Relaxed structures: ScTaO4

In ScTaO4, a fraction x of the Sc atoms was replaced by In. Every composition used one cell of 12 atoms with 2 of these sites, and the atoms and the lattice relaxed.

ScInTa2O8 (Cm), unstable to distortion according to a learned potential, relaxed in PBEsol (GPAW):
{"group": "Cm", "cell": {"a": 15.803, "b": 3.703, "c": 5.236, "beta": 90.65}, "sites": [["In", "2a", 0.2946, 0.5, 0.1453], ["O", "2a", 0.0109, 0.5, 0.5253], ["O", "2a", 0.1087, 0, 0.3157], ["O", "2a", 0.1627, 0.5, 0.9258], ["O", "2a", 0.2075, 0.5, 0.4512], ["O", "2a", 0.2933, 0, 0.936], ["O", "2a", 0.3305, 0, 0.4317], ["O", "2a", 0.3936, 0.5, 0.8068], ["O", "2a", 0.4878, 0, 0.0302], ["Sc", "2a", 0.2077, 0, 0.6351], ["Ta", "2a", 0.0882, 0.5, 0.2142], ["Ta", "2a", 0.4146, 0, 0.7158]]}
